Hexagonal LaB2C6 from first principles

This crystal was modelled from LaC8 (P6/mmm) by replacing 25% of the C by B in an ordered pattern.

VASP relaxed the cell in r2SCAN, with PBE PAW potentials (B, C, La), a 520 eV cutoff, Gaussian smearing of 0.1 eV. That geometry also served for the hybrid HSE12 (VASP). A copy was also relaxed with PBEsol (VASP) and the machine-learned potential MACE-MPA-0.

Computing times, on virtual CPUs of a shared Intel Xeon server
Method | k-points | One run
r2SCAN (VASP) | 8×8×7 | not given
r2SCAN (GPAW) | 8×8×7 | 9.1 min on 2 CPUs
PBEsol (VASP) | 8×8×7 | not given
HSE12 (VASP) | 8×8×8 | not given
MACE-MPA-0 | n/a | under 1 s on 1 CPU
One run is the wall time to compute the 9-atom cell from scratch, at fixed geometry with those k-points, plus any analysis of its bands, orbitals and charges, which differs between methods. HSE12 (VASP) takes its exact exchange from every second k-point along each axis.

The formation energy's elemental references include diamond-cubic C. HSE12 tends to make a metal's bands too wide and its moments too large, so a GGA is often nearer to measurement. HSE12 is a refit of the screened hybrid HSE06, with more exact exchange. The density of states is a broadened average over interpolated bands, and can be 20% or more from the value at the Fermi level itself.

{"space_group": "P6/mmm (No. 191)", "abc_angstrom": [5.206, 5.206, 4.64], "angles": [90, 90, 120], "sites": [["B", "2d", 0.3333, 0.6667, 0.5], ["C", "6m", 0.1622, 0.3244, 0.5], ["La", "1a", 0, 0, 0]]}

Property | Method and value
Formation energy (eV/atom) | r2SCAN gives −0.332, PBEsol gives −0.211, MACE-MPA-0 gives −0.249
Volume per atom (Å³) | r2SCAN gives 12.10, PBEsol gives 11.93, MACE-MPA-0 gives 12.07
Bulk modulus (GPa) | PBEsol gives 160
Density of states within 0.4 eV of E_F (states/eV per atom) | r2SCAN gives 0.20, HSE12 gives 0.15, PBEsol gives 0.21
Shear modulus (GPa) | PBEsol gives 79

It has no band gap in r2SCAN, and the states at the Fermi level are mainly C p and La d. It has none in HSE12 either.

At 0 K, PBEsol finds no imaginary vibration at the zone centre, though MACE-MPA-0 finds almost no stiffness against one strain.